Computed properties of CdHg6Se7 (R3m)

CdHg6Se7 was derived from CdHg6Te7 (R3m; itself made from HgTe by substitution) by replacing Te by Se.

Method
Structure relaxed by r2SCAN in a DFT program. Relaxed separately: the hybrid HSE06 and PBEsol.

Computing times, on virtual CPUs of a shared Intel Xeon server
Method | k-points | One run
r2SCAN | 8×8×8 | 3.3 min on 12 CPUs
PBEsol | 8×8×8 | 4.6 min on 6 CPUs
HSE06 | 4×4×4 | 2.8 min on 16 CPUs
PBEsol0 | 4×4×4 | 4.1 min on 12 CPUs
One run is the wall time to compute the 14-atom cell from scratch, at fixed geometry with those k-points, plus any analysis of its bands, orbitals and charges, which differs between methods. Semilocal runs correct the energies, forces and stresses of HSE06 and PBEsol0 for a coarse k-mesh, and a single run's time leaves them out.

Structure
The crystal is trigonal (R3m). Its primitive cell in POSCAR format:
CdHg6Se7
1.0
-2.1846 3.7838 0
2.1846 3.7838 0
-2.1846 -1.2613 -24.9391
Cd Se Hg
1 7 6
Direct
0.8573 0.2855 0.4282
0.9642 0.0717 0.1075
0.2498 0.5005 0.2507
0.5353 0.9294 0.3942
0.8217 0.3566 0.5349
0.1074 0.7853 0.6779
0.393 0.214 0.8211
0.6786 0.6428 0.9643
0 0.0001 0.0001
0.2856 0.4289 0.1433
0.5711 0.8578 0.2866
0.1431 0.7138 0.5707
0.4288 0.1424 0.7137
0.7144 0.5713 0.8569

Properties
Formation energy (eV/atom): r2SCAN gives −0.326, HSE06 gives −0.381, PBEsol gives −0.259
Volume per atom (Å³): r2SCAN gives 29.45, HSE06 gives 29.41, PBEsol gives 28.74
Bulk modulus (GPa): PBEsol gives 52
Shear modulus (GPa): PBEsol gives 14
Debye temperature from elasticity (K): PBEsol gives 150

It has no band gap in r2SCAN. It has none in HSE06 either. The hybrid PBEsol0 in a DFT program disagrees on the band gap, giving 0.34 eV.

Experiment
The measured band gap is 0.031 eV at 5 K (Summers and Broerman, 1980; on samples of about this composition whose sites are disordered), while HSE06 gives 0.00 eV.

Stability
At 0 K, r2SCAN finds no imaginary vibration at the zone centre.